Relaxed structures: LiAsSe2

In LiAsSe2, every As atom was replaced by P, Sb or Bi. Each began in the structure of LiAsSe2, and the atoms and the lattice relaxed within its symmetry.

LiSbSe2 (Cm), relaxed in LDA (VASP):
{"group": "Cm", "cell": {"a": 5.617, "b": 5.614, "c": 5.653, "beta": 90.67}, "sites": [["Li", "2a", 0.2399, 0.5, 0.0064], ["Sb", "2a", 0.2303, 0, 0.549], ["Se", "2a", 0.2399, 0.5, 0.4842], ["Se", "2a", 0.2432, 0, 0.9975]]}

LiBiSe2 (P4mm), relaxed in LDA (VASP):
{"group": "P4mm", "cell": {"a": 4.059, "c": 5.714}, "sites": [["Bi", "1b", 0.5, 0.5, 0.5433], ["Li", "1a", 0, 0, 0.0086], ["Se", "1a", 0, 0, 0.4795], ["Se", "1b", 0.5, 0.5, 0.0057]]}

LiPSe2 (Cm), held on the lattice of LiAsSe2, relaxed in LDA (VASP):
{"group": "Cm", "cell": {"a": 5.387, "b": 5.321, "c": 5.551, "beta": 92.95}, "sites": [["Li", "2a", 0.2457, 0.5, 0.0031], ["P", "2a", 0.1955, 0, 0.573], ["Se", "2a", 0.2483, 0, 0.9725], ["Se", "2a", 0.2638, 0.5, 0.4886]]}
